Relaxed structures: Na2SO4

Biaxial strain was applied to Na2SO4 in the (001) plane. Positive strain is tensile. The atoms and the rest of the lattice relaxed, so that the only stress is the imposed one.

Na2SO4 (Fddd), relaxed in r2SCAN (VASP):
{"group": "Fddd", "origin": 2, "cell": {"a": 5.837, "b": 9.69, "c": 12.221}, "sites": [["Na", "16f", 0.125, 0.3097, 0.125], ["O", "32h", 0.0214, 0.2848, 0.9433], ["S", "8b", 0.125, 0.125, 0.625]]}

Na2SO4 (Fddd), relaxed in PBEsol (Quantum ESPRESSO):
{"group": "Fddd", "origin": 2, "cell": {"a": 5.888, "b": 9.821, "c": 12.363}, "sites": [["Na", "16f", 0.125, 0.3103, 0.125], ["O", "32h", 0.0213, 0.2853, 0.9432], ["S", "8b", 0.125, 0.125, 0.625]]}

Na2SO4 (Fddd), -1.5% biaxial strain in the (001) plane, relaxed in r2SCAN (VASP):
{"group": "Fddd", "origin": 2, "cell": {"a": 5.749, "b": 9.545, "c": 12.294}, "sites": [["Na", "16f", 0.125, 0.3082, 0.125], ["O", "32h", 0.0231, 0.2837, 0.9431], ["S", "8b", 0.125, 0.125, 0.625]]}

Na2SO4 (Fddd), -1.5% biaxial strain in the (001) plane, relaxed in PBEsol (Quantum ESPRESSO):
{"group": "Fddd", "origin": 2, "cell": {"a": 5.799, "b": 9.674, "c": 12.444}, "sites": [["Na", "16f", 0.125, 0.3088, 0.125], ["O", "32h", 0.0232, 0.2842, 0.943], ["S", "8b", 0.125, 0.125, 0.625]]}

Na2SO4 (Fddd), +1.5% biaxial strain in the (001) plane, relaxed in r2SCAN (VASP):
{"group": "Fddd", "origin": 2, "cell": {"a": 5.924, "b": 9.835, "c": 12.156}, "sites": [["Na", "16f", 0.125, 0.3115, 0.125], ["O", "32h", 0.0195, 0.2859, 0.9435], ["S", "8b", 0.125, 0.125, 0.625]]}

Na2SO4 (Fddd), +3% biaxial strain in the (001) plane, relaxed in r2SCAN (VASP):
{"group": "Fddd", "origin": 2, "cell": {"a": 6.012, "b": 9.981, "c": 12.088}, "sites": [["Na", "16f", 0.125, 0.3137, 0.125], ["O", "32h", 0.0175, 0.287, 0.9439], ["S", "8b", 0.125, 0.125, 0.625]]}

Na2SO4 (Fddd), +3% biaxial strain in the (001) plane, other dimensions held, relaxed in r2SCAN (VASP):
{"group": "Fddd", "origin": 2, "cell": {"a": 6.012, "b": 9.981, "c": 12.222}, "sites": [["Na", "16f", 0.125, 0.3133, 0.125], ["O", "32h", 0.0176, 0.2872, 0.9433], ["S", "8b", 0.125, 0.125, 0.625]]}

Na2SO4 (Fddd), +3% biaxial strain in the (001) plane, other dimensions held, relaxed in PBEsol (Quantum ESPRESSO):
{"group": "Fddd", "origin": 2, "cell": {"a": 6.064, "b": 10.116, "c": 12.362}, "sites": [["Na", "16f", 0.125, 0.3142, 0.125], ["O", "32h", 0.0175, 0.2876, 0.9432], ["S", "8b", 0.125, 0.125, 0.625]]}
